Relaxed structures: GaAs

The amount of Si in GaAs was varied, by putting it in place of one As atom in cells of 32, 16 and 8 atoms. In each cell the atoms and the lattice relaxed.

GaAs (F-43m), relaxed in WC (Quantum ESPRESSO):
{"group": "F-43m", "cell": {"a": 5.658}, "sites": [["As", "4a", 0, 0, 0], ["Ga", "4c", 0.25, 0.25, 0.25]]}

GaAs (F-43m), relaxed in revTPSS (VASP):
{"group": "F-43m", "cell": {"a": 5.676}, "sites": [["As", "4a", 0, 0, 0], ["Ga", "4c", 0.25, 0.25, 0.25]]}

GaAs (F-43m), relaxed in rev-vdW-DF2 (CP2K):
{"group": "F-43m", "cell": {"a": 5.756}, "sites": [["As", "4a", 0, 0, 0], ["Ga", "4c", 0.25, 0.25, 0.25]]}

Si substituting for As in GaAs (F-43m), 6.25% Si, relaxed in r2SCAN (VASP):
{"group": "I-43m", "cell": {"a": 11.324}, "sites": [["As", "6b", 0, 0, 0.5], ["As", "24g", 0.0011, 0.2498, 0.7502], ["Ga", "8c", 0.1215, 0.1215, 0.8785], ["Ga", "24g", 0.1249, 0.1249, 0.3742], ["Si", "2a", 0, 0, 0]]}

Si substituting for As in GaAs (F-43m), 6.25% Si, relaxed in PBEsol (GPAW):
{"group": "I-43m", "cell": {"a": 11.371}, "sites": [["As", "6b", 0, 0, 0.5], ["As", "24g", 0.0011, 0.2498, 0.7502], ["Ga", "8c", 0.1217, 0.1217, 0.8783], ["Ga", "24g", 0.1249, 0.1249, 0.3743], ["Si", "2a", 0, 0, 0]]}

Si substituting for As in GaAs (F-43m), 12.5% Si, relaxed in r2SCAN (VASP):
{"group": "F-43m", "cell": {"a": 11.316}, "sites": [["As", "4b", 0, 0, 0.5], ["As", "24g", 0.0016, 0.25, 0.25], ["Ga", "16e", 0.1218, 0.1218, 0.1218], ["Ga", "16e", 0.1255, 0.1255, 0.6255], ["Si", "4a", 0, 0, 0]]}

Si substituting for As in GaAs (F-43m), 12.5% Si, relaxed in PBEsol (GPAW):
{"group": "F-43m", "cell": {"a": 11.364}, "sites": [["As", "4b", 0, 0, 0.5], ["As", "24g", 0.0017, 0.25, 0.25], ["Ga", "16e", 0.1219, 0.1219, 0.1219], ["Ga", "16e", 0.1256, 0.1256, 0.6256], ["Si", "4a", 0, 0, 0]]}

Si substituting for As in GaAs (F-43m), 12.5% Si, relaxed in rev-vdW-DF2 (CP2K):
{"group": "F-43m", "cell": {"a": 11.481}, "sites": [["As", "4b", 0, 0, 0.5], ["As", "24g", 0.0021, 0.25, 0.25], ["Ga", "16e", 0.1209, 0.1209, 0.1209], ["Ga", "16e", 0.1258, 0.1258, 0.6258], ["Si", "4a", 0, 0, 0]]}

Si substituting for As in GaAs (F-43m), 25% Si, relaxed in r2SCAN (VASP) (doubtful):
{"group": "P-43m", "cell": {"a": 5.653}, "sites": [["As", "3c", 0, 0.5, 0.5], ["Ga", "4e", 0.2453, 0.2453, 0.2453], ["Si", "1a", 0, 0, 0]]}

Si substituting for As in GaAs (F-43m), 25% Si, relaxed in PBEsol (GPAW):
{"group": "P-43m", "cell": {"a": 5.679}, "sites": [["As", "3c", 0, 0.5, 0.5], ["Ga", "4e", 0.2456, 0.2456, 0.2456], ["Si", "1a", 0, 0, 0]]}

Si substituting for As in GaAs (F-43m), 25% Si, relaxed in WC (Quantum ESPRESSO):
{"group": "P-43m", "cell": {"a": 5.646}, "sites": [["As", "3c", 0, 0.5, 0.5], ["Ga", "4e", 0.2455, 0.2455, 0.2455], ["Si", "1a", 0, 0, 0]]}

Si substituting for As in GaAs (F-43m), 25% Si, relaxed in revTPSS (VASP):
{"group": "P-43m", "cell": {"a": 5.655}, "sites": [["As", "3c", 0, 0.5, 0.5], ["Ga", "4e", 0.2452, 0.2452, 0.2452], ["Si", "1a", 0, 0, 0]]}

Si substituting for As in GaAs (F-43m), 25% Si, relaxed in rev-vdW-DF2 (CP2K):
{"group": "P-43m", "cell": {"a": 5.729}, "sites": [["As", "3c", 0, 0.5, 0.5], ["Ga", "4e", 0.2444, 0.2444, 0.2444], ["Si", "1a", 0, 0, 0]]}
